Relaxed structures: BP

Sheets with different numbers of (0001) layers were taken from layered BP, stacked as in the bulk. Each sheet stands free in vacuum, and its atoms and in-plane lattice relaxed.

BP (P63/mmc), relaxed in rVV10:
{"group": "P6_3/mmc", "cell": {"a": 3.219, "c": 7.401}, "sites": [["B", "2b", 0, 0, 0.25], ["P", "2d", "1/3", "2/3", 0.75]]}

A sheet of BP (P63/mmc), 2 layers, relaxed in rVV10:
4
Lattice="3.2182 0 0 -1.6091 2.787 0 0 0 16.67" pbc="T T F"
B 0 0 6.464
P 0 1.858 6.465
B 0 0 10.206
P 1.609 0.929 10.205

A sheet of BP (P63/mmc), 4 layers, relaxed in rVV10:
8
Lattice="3.2185 0 0 -1.6092 2.7873 0 0 0 24.01" pbc="T T F"
B 0 0 6.424
P 0 1.858 6.425
B 0 0 10.149
P 1.609 0.929 10.15
B 0 0 13.861
P 0 1.858 13.86
B 0 0 17.586
P 1.609 0.929 17.585
